Relaxed structures: In3NPAs

In In3NPAs, one P atom in 6 (site 1 of 2) was replaced by O or S. All runs used one cell of 36 atoms, in which the atoms and the lattice relaxed.

In3NPAs (Cm), relaxed in r2SCAN:
{"group": "Cm", "cell": {"a": 13.241, "b": 4.008, "c": 11.222, "beta": 114.53}, "sites": [["As", "2a", 0.3321, 0, 0.6387], ["As", "2a", 0.3348, 0, 0.19], ["In", "2a", 0.0079, 0.5, 0.5875], ["In", "2a", 0.0201, 0.5, 0.1561], ["In", "2a", 0.1387, 0, 0.4331], ["In", "2a", 0.171, 0, 0.9567], ["In", "2a", 0.3228, 0.5, 0.3321], ["In", "2a", 0.3439, 0.5, 0.7903], ["N", "2a", 0.1598, 0.5, 0.3472], ["N", "2a", 0.4975, 0.5, 0.4878], ["P", "2a", 0.0061, 0, 0.0128], ["P", "2a", 0.1653, 0.5, 0.8177]]}

O substituting for P (site 1 of 2) in In3NPAs (Cm), 1 in 6, relaxed in r2SCAN:
36
Lattice="6.5619 -5.9599 0.0418 6.5619 5.9599 0.0418 -4.7077 0 10.1319" pbc="T T T"
P 6.561 -2.057 0.169
O 0.069 0 0.189
P 6.561 2.057 0.169
In 6.157 -4.158 1.543
In 6.157 4.158 1.543
In 6.043 0 1.582
As 3.557 -4.001 1.926
As 3.418 0 1.898
As 3.557 4.001 1.926
In 2.71 -1.997 3.384
In 9.225 0 3.413
In 2.71 1.997 3.384
N 7.052 -3.994 3.524
N 6.999 0 3.532
N 7.052 3.994 3.524
In 6.359 -1.998 4.407
In -0.211 0 4.404
In 6.359 1.998 4.407
N 4.248 -1.98 4.987
N 10.782 0 5.029
N 4.248 1.98 4.987
In 3.864 -3.966 5.996
In 3.96 0 6.031
In 3.864 3.966 5.996
As 1.381 0 6.513
As 7.872 -1.951 6.592
As 7.872 1.951 6.592
In 0.743 -1.973 8.039
In 0.743 1.973 8.039
In 7.526 0 8.312
P 4.805 -3.999 8.361
P 4.999 0 8.384
P 4.805 3.999 8.361
In -2.49 0 9.721
In 4.293 -1.975 9.75
In 4.293 1.975 9.75

O substituting for P (site 1 of 2) in In3NPAs (Cm), 1 in 6, relaxed in PBEsol:
36
Lattice="6.5356 -5.9321 0.0393 6.5356 5.9321 0.0393 -4.6924 0 10.1024" pbc="T T T"
P 6.535 -2.047 0.165
O 0.067 0 0.19
P 6.535 2.047 0.165
In 6.137 -4.137 1.538
In 6.137 4.137 1.538
In 6.021 0 1.572
As 3.544 -3.979 1.92
As 3.406 0 1.888
As 3.544 3.979 1.92
In 2.695 -1.985 3.377
In 9.183 0 3.399
In 2.695 1.985 3.377
N 7.022 -3.974 3.518
N 6.969 0 3.521
N 7.022 3.974 3.518
In 6.329 -1.988 4.388
In -0.217 0 4.39
In 6.329 1.988 4.388
N 4.227 -1.969 4.971
N 10.732 0 5.009
N 4.227 1.969 4.971
In 3.844 -3.946 5.974
In 3.947 0 6.014
In 3.844 3.946 5.974
As 1.376 0 6.487
As 7.833 -1.937 6.567
As 7.833 1.937 6.567
In 0.736 -1.963 8.015
In 0.736 1.963 8.015
P 4.781 -3.979 8.329
In 7.502 0 8.292
P 4.781 3.979 8.329
P 4.983 0 8.354
In 4.275 -1.964 9.718
In -2.482 0 9.687
In 4.275 1.964 9.718

S substituting for P (site 1 of 2) in In3NPAs (Cm), 1 in 6, relaxed in r2SCAN:
36
Lattice="6.6039 -6.0341 0.0388 6.6039 6.0341 0.0388 -4.7433 0 10.2408" pbc="T T T"
S 0.002 0 0.126
P 6.618 -2.019 0.174
P 6.618 2.019 0.174
In 6.117 -3.969 1.695
In 6.133 0 1.65
In 6.117 3.969 1.695
As 10.122 -1.993 1.995
As 3.505 0 1.965
As 10.122 1.993 1.995
In 2.718 -2.02 3.417
In 2.718 2.02 3.417
In 9.303 0 3.469
N 7.096 -4.029 3.608
N 7.078 0 3.607
N 7.096 4.029 3.608
In 6.395 -2 4.491
In -0.206 0 4.451
In 6.395 2 4.491
N 4.263 -2.008 5.029
N 4.263 2.008 5.029
N 10.863 0 5.068
In 3.93 -4.022 6.022
In 3.92 0 6.042
In 3.93 4.022 6.022
As 1.357 -3.987 6.59
As 1.347 0 6.6
As 1.357 3.987 6.59
In 0.761 -1.996 8.136
In 7.374 0 8.064
In 0.761 1.996 8.136
P 4.861 -4.019 8.423
P 4.904 0 8.438
P 4.861 4.019 8.423
In 4.324 -2.01 9.845
In -2.223 0 9.798
In 4.324 2.01 9.845

S substituting for P (site 1 of 2) in In3NPAs (Cm), 1 in 6, relaxed in PBEsol:
36
Lattice="6.5746 -6.0072 0.037 6.5746 6.0072 0.037 -4.7249 0 10.2054" pbc="T T T"
S 0.002 0 0.127
P 6.591 -2.009 0.172
P 6.591 2.009 0.172
In 6.109 0 1.642
In 6.094 -3.954 1.685
In 6.094 3.954 1.685
As 10.077 -1.984 1.986
As 3.492 0 1.96
As 10.077 1.984 1.986
In 2.702 -2.011 3.407
In 2.702 2.011 3.407
In 9.256 0 3.457
N 7.063 -4.011 3.599
N 7.044 0 3.597
N 7.063 4.011 3.599
In -0.208 0 4.433
In 6.364 -1.992 4.469
In 6.364 1.992 4.469
N 4.242 -1.997 5.012
N 10.811 0 5.048
N 4.242 1.997 5.012
In 3.913 -4.003 5.997
In 3.905 0 6.02
In 3.913 4.003 5.997
As 1.349 -3.964 6.562
As 1.341 0 6.573
As 1.349 3.964 6.562
In 7.347 0 8.036
In 0.753 -1.985 8.112
In 0.753 1.985 8.112
P 4.832 -4.001 8.388
P 4.882 0 8.403
P 4.832 4.001 8.388
In 4.306 -2 9.805
In -2.218 0 9.765
In 4.306 2 9.805
